Relaxed structures: Pb4Se3Te

Films of Pb4Se3Te with (100) faces were cut to different thicknesses. Each has the bulk's composition, and bare surfaces. The in-plane lattice was held at the bulk's, and all atoms relaxed.

Pb4Se3Te (Imm2), relaxed in PBEsol:
{"group": "Imm2", "cell": {"a": 6.202, "b": 12.378, "c": 6.202}, "sites": [["Pb", "2a", 0, 0, 0.9977], ["Pb", "2b", 0, 0.5, 0.996], ["Pb", "4d", 0, 0.2583, 0.4951], ["Se", "2b", 0, 0.5, 0.4981], ["Se", "4d", 0, 0.25, 0.9979], ["Te", "2a", 0, 0, 0.4982]]}

Pb4Se3Te (Imm2), relaxed in r2SCAN (doubtful: this method may have relaxed the cell to another structure than the given one):
{"group": "Imm2", "cell": {"a": 6.28, "b": 12.529, "c": 6.334}, "sites": [["Pb", "2a", 0, 0, 0.0019], ["Pb", "2b", 0, 0.5, 0.9816], ["Pb", "4d", 0, 0.2585, 0.4781], ["Se", "2b", 0, 0.5, 0.5094], ["Se", "4d", 0, 0.2499, 0.0088], ["Te", "2a", 0, 0, 0.5093]]}

The (100) surface of Pb4Se3Te (Imm2), 6.2 Å film, relaxed in PBEsol:
16
Lattice="12.3777 0 0 0 6.2018 0 0 0 16.1009" pbc="T T F"
Te 6.189 6.183 6.277
Se 3.07 3.082 6.605
Pb 6.189 3.082 6.606
Se 9.308 3.082 6.605
Se 0 6.183 6.685
Pb 3.003 6.183 6.701
Pb 9.375 6.183 6.701
Pb 0 3.082 6.803
Pb 6.189 6.183 9.298
Pb 3.186 3.082 9.4
Se 6.189 3.082 9.416
Pb 9.192 3.082 9.4
Pb 0 6.183 9.495
Se 3.119 6.183 9.496
Se 9.259 6.183 9.496
Te 0 3.082 9.823

The (100) surface of Pb4Se3Te (Imm2), 6.2 Å film, relaxed in r2SCAN:
16
Lattice="12.5343 0 0 0 6.2816 0 0 0 16.1009" pbc="T T F"
Te 6.267 6.263 6.3
Se 3.107 3.122 6.642
Pb 6.267 3.122 6.568
Se 9.427 3.122 6.642
Se 0 6.263 6.721
Pb 3.031 6.263 6.665
Pb 9.503 6.263 6.665
Pb 0 3.122 6.775
Pb 6.267 6.263 9.326
Pb 3.236 3.122 9.436
Se 6.267 3.122 9.38
Pb 9.298 3.122 9.436
Pb 0 6.263 9.533
Se 3.16 6.263 9.459
Se 9.375 6.263 9.459
Te 0 3.122 9.801

The (100) surface of Pb4Se3Te (Imm2), 9.3 Å film, relaxed in PBEsol:
24
Lattice="12.3777 0 0 0 6.2018 0 0 0 19.2018" pbc="T T F"
Te 6.189 0.029 6.396
Pb 0 2.975 6.523
Se 0 0.066 6.588
Se 3.075 3.152 6.605
Se 9.303 3.152 6.605
Pb 6.189 3.102 6.653
Pb 2.994 6.049 6.681
Pb 9.384 6.049 6.681
Pb 0 0.039 9.601
Pb 3.168 3.063 9.601
Se 6.189 3.119 9.601
Pb 9.21 3.063 9.601
Te 0 3.156 9.601
Se 3.108 6.195 9.601
Pb 6.189 6.201 9.601
Se 9.27 6.195 9.601
Pb 6.189 3.102 12.549
Pb 2.994 6.049 12.521
Pb 9.384 6.049 12.521
Se 0 0.066 12.614
Se 3.075 3.152 12.596
Se 9.303 3.152 12.596
Pb 0 2.975 12.679
Te 6.189 0.029 12.805

The (100) surface of Pb4Se3Te (Imm2), 9.3 Å film, relaxed in r2SCAN:
24
Lattice="12.5343 0 0 0 6.2816 0 0 0 19.2018" pbc="T T F"
Te 6.267 0.043 6.362
Pb 0 2.957 6.488
Se 0 0.108 6.569
Pb 6.267 3.138 6.623
Se 3.115 3.233 6.582
Se 9.419 3.233 6.582
Pb 3.035 6.085 6.649
Pb 9.5 6.085 6.649
Pb 0 0.044 9.601
Se 3.148 0.002 9.601
Se 9.386 0.002 9.601
Pb 3.208 3.092 9.601
Pb 9.327 3.092 9.601
Te 0 3.207 9.601
Se 6.267 3.167 9.601
Pb 6.267 6.276 9.601
Se 0 0.108 12.633
Pb 6.267 3.138 12.579
Se 3.115 3.233 12.62
Se 9.419 3.233 12.62
Pb 3.035 6.085 12.553
Pb 9.5 6.085 12.553
Pb 0 2.957 12.713
Te 6.267 0.043 12.839

The (100) surface of Pb4Se3Te (Imm2), 12.4 Å film, relaxed in PBEsol:
32
Lattice="12.3777 0 0 0 6.2018 0 0 0 22.3027" pbc="T T F"
Te 6.189 6.184 6.217
Pb 0 3.082 6.635
Se 3.075 3.083 6.608
Pb 6.189 3.083 6.598
Se 9.303 3.083 6.608
Se 0 6.184 6.628
Pb 3.007 6.182 6.704
Pb 9.371 6.182 6.704
Pb 6.189 6.183 9.335
Pb 3.186 3.082 9.481
Se 6.189 3.083 9.474
Pb 9.192 3.082 9.481
Pb 0 6.183 9.521
Se 3.118 6.183 9.555
Se 9.26 6.183 9.555
Te 0 3.083 9.673
Te 6.189 6.184 12.629
Se 3.071 3.082 12.748
Se 9.307 3.082 12.748
Pb 6.189 3.083 12.782
Se 0 6.184 12.829
Pb 3.003 6.183 12.822
Pb 9.374 6.183 12.822
Pb 0 3.082 12.968
Pb 3.182 3.081 15.598
Pb 9.196 3.081 15.598
Se 6.189 3.083 15.675
Pb 0 6.183 15.705
Se 3.114 6.184 15.695
Pb 6.189 6.183 15.668
Se 9.264 6.184 15.695
Te 0 3.083 16.086

The (100) surface of Pb4Se3Te (Imm2), 12.4 Å film, relaxed in r2SCAN:
32
Lattice="12.5343 0 0 0 6.2816 0 0 0 22.3027" pbc="T T F"
Te 6.267 6.263 6.16
Pb 6.267 3.122 6.502
Pb 0 3.122 6.575
Se 3.109 3.122 6.563
Se 9.425 3.122 6.563
Se 0 6.263 6.595
Pb 3.04 6.263 6.61
Pb 9.494 6.263 6.61
Pb 6.267 6.263 9.283
Pb 3.234 3.122 9.422
Se 6.267 3.122 9.374
Pb 9.3 3.122 9.422
Pb 0 6.263 9.473
Se 3.16 6.263 9.454
Se 9.375 6.263 9.454
Te 0 3.122 9.624
Te 6.267 6.263 12.678
Se 3.107 3.122 12.849
Pb 6.267 3.122 12.829
Se 9.427 3.122 12.849
Se 0 6.263 12.928
Pb 3.033 6.263 12.88
Pb 9.501 6.263 12.88
Pb 0 3.122 13.019
Pb 3.227 3.122 15.693
Se 6.267 3.122 15.708
Pb 9.308 3.122 15.693
Se 3.158 6.263 15.74
Pb 6.267 6.263 15.728
Se 9.376 6.263 15.74
Pb 0 6.263 15.8
Te 0 3.122 16.143

The (100) surface of Pb4Se3Te (Imm2), 15.5 Å film, relaxed in PBEsol:
40
Lattice="12.3777 0 0 0 6.2018 0 0 0 25.4036" pbc="T T F"
Te 6.189 0.002 6.312
Pb 0 3.02 6.501
Se 0 0.024 6.578
Se 3.08 3.119 6.635
Pb 6.189 3.09 6.649
Se 9.298 3.119 6.635
Pb 2.999 6.111 6.727
Pb 9.378 6.111 6.727
Pb 0 0.004 9.531
Te 0 3.114 9.532
Pb 6.189 6.189 9.46
Pb 3.18 3.072 9.562
Se 6.189 3.098 9.563
Pb 9.198 3.072 9.562
Se 3.11 6.191 9.611
Se 9.268 6.191 9.611
Se 0 0.017 12.702
Te 6.189 0.005 12.702
Pb 0 3.044 12.702
Se 3.081 3.117 12.702
Pb 6.189 3.095 12.702
Se 9.297 3.117 12.702
Pb 2.99 6.124 12.702
Pb 9.388 6.124 12.702
Pb 3.18 3.072 15.842
Se 6.189 3.098 15.841
Pb 9.198 3.072 15.842
Se 3.11 6.191 15.792
Se 9.268 6.191 15.792
Pb 0 0.004 15.873
Te 0 3.114 15.872
Pb 6.189 6.189 15.943
Pb 2.999 6.111 18.677
Pb 9.378 6.111 18.677
Se 0 0.024 18.825
Se 3.08 3.119 18.769
Pb 6.189 3.09 18.754
Se 9.298 3.119 18.769
Pb 0 3.02 18.902
Te 6.189 0.002 19.092

The (100) surface of Pb4Se3Te (Imm2), 15.5 Å film, relaxed in r2SCAN:
40
Lattice="12.5343 0 0 0 6.2816 0 0 0 25.4036" pbc="T T F"
Te 6.267 0.022 6.245
Pb 0 2.977 6.429
Se 0 0.075 6.533
Pb 6.267 3.133 6.571
Se 3.12 3.202 6.573
Se 9.414 3.202 6.573
Pb 3.039 6.115 6.64
Pb 9.495 6.115 6.64
Pb 6.267 6.265 9.415
Pb 0 0.025 9.486
Se 3.149 0.001 9.542
Se 9.385 0.001 9.542
Pb 3.222 3.091 9.507
Pb 9.312 3.091 9.507
Te 0 3.186 9.483
Se 6.267 3.162 9.502
Te 6.267 0.039 12.702
Se 0 0.084 12.702
Pb 0 3.015 12.702
Se 3.121 3.218 12.702
Pb 6.267 3.152 12.702
Se 9.413 3.218 12.702
Pb 3.026 6.132 12.702
Pb 9.508 6.132 12.702
Pb 0 0.025 15.918
Se 3.149 0.001 15.862
Se 9.385 0.001 15.862
Pb 3.222 3.091 15.897
Pb 9.312 3.091 15.897
Te 0 3.186 15.921
Se 6.267 3.162 15.902
Pb 6.267 6.265 15.988
Pb 6.267 3.133 18.832
Se 3.12 3.202 18.831
Se 9.414 3.202 18.831
Pb 3.039 6.115 18.763
Pb 9.495 6.115 18.763
Se 0 0.075 18.87
Pb 0 2.977 18.974
Te 6.267 0.022 19.159
